Relaxed structures: Ge3Si3N8

In Ge3Si3N8, one Si atom in 6 (site 2 of 3) was replaced by Al, Ga or Sn. All runs used one cell of 28 atoms, in which the atoms and the lattice relaxed.

Al substituting for Si (site 2 of 3) in Ge3Si3N8 (Pm), 1 in 6, spin-polarized, relaxed in PBEsol (VASP):
28
Lattice="0 -6.0182 0 7.8758 0 -0.0017 -3.9395 3.0091 6.8399" pbc="T T T"
N 2.468 -4.51 0.191
N 2.468 -1.508 0.191
Ge 2.483 -3.009 1.209
Ge 2.49 0 1.192
Ge 5.625 -3.009 1.573
Ge 5.623 0 1.569
N 6.549 -4.514 2.067
N 6.549 -1.505 2.067
N 1.013 -3.009 2.321
N 1.03 0 2.342
N 3.944 0 2.276
N 3.932 -3.009 2.359
Si 0.252 -4.513 2.818
Si 0.252 -1.506 2.818
Si 3.659 -3.009 4.118
Al 3.644 0 4.099
N 0.065 -1.52 4.54
N 0.065 1.52 4.54
N 2.833 -1.579 4.606
N 2.833 1.579 4.606
N -2.578 -3.009 4.735
N -2.514 0 4.734
Ge -1.652 -1.499 5.201
Ge -1.652 1.499 5.201
Si 1.441 -1.526 5.617
Si 1.441 1.526 5.617
N 1.408 -3.009 6.575
N 1.44 0 6.554

Ga substituting for Si (site 2 of 3) in Ge3Si3N8 (Pm), 1 in 6, spin-polarized, relaxed in PBEsol (VASP):
28
Lattice="0 -6.0269 0 7.9061 0 -0.0099 -3.9617 3.0135 6.8448" pbc="T T T"
N 2.472 -4.515 0.186
N 2.472 -1.512 0.186
Ge 2.488 -3.013 1.207
Ge 2.482 0 1.181
Ge 5.639 -3.013 1.571
Ge 5.647 0 1.565
N 6.568 -4.518 2.062
N 6.568 -1.509 2.062
N 3.952 0 2.246
N 1.007 -3.013 2.309
N 1.022 0 2.331
N 3.94 -3.013 2.361
Si 0.248 -4.518 2.812
Si 0.248 -1.509 2.812
Si 3.681 -3.013 4.124
Ga 3.648 0 4.112
N 0.068 -1.526 4.537
N 0.068 1.526 4.537
N 2.834 -1.609 4.631
N 2.834 1.609 4.631
N -2.579 -3.013 4.73
N -2.476 0 4.709
Ge -1.647 -1.507 5.198
Ge -1.647 1.507 5.198
Si 1.433 -1.532 5.625
Si 1.433 1.532 5.625
N 1.389 -3.013 6.582
N 1.431 0 6.554

Sn substituting for Si (site 2 of 3) in Ge3Si3N8 (Pm), 1 in 6, relaxed in PBEsol (VASP):
28
Lattice="0 -6.0785 0 7.9185 0 -0.0298 -3.9853 3.0392 6.8961" pbc="T T T"
N 2.409 -4.538 0.165
N 2.409 -1.541 0.165
Ge 2.464 0 1.12
Ge 2.493 -3.039 1.214
Ge 5.644 -3.039 1.592
Ge 5.68 0 1.555
N 6.601 -4.557 2.039
N 6.601 -1.521 2.039
N 3.962 0 2.127
N 1.028 -3.039 2.349
N 3.94 -3.039 2.385
N 1.076 0 2.394
Si 0.258 -4.551 2.836
Si 0.258 -1.527 2.836
Si 3.689 -3.039 4.131
Sn 3.589 0 4.064
N 0.064 -1.54 4.566
N 0.064 1.54 4.566
N -2.577 -3.039 4.747
N 2.809 -1.691 4.733
N -2.419 0 4.68
N 2.809 1.691 4.733
Ge -1.645 -1.524 5.228
Ge -1.645 1.524 5.228
Si 1.38 -1.555 5.698
Si 1.38 1.555 5.698
N 1.34 -3.039 6.634
N 1.402 0 6.606
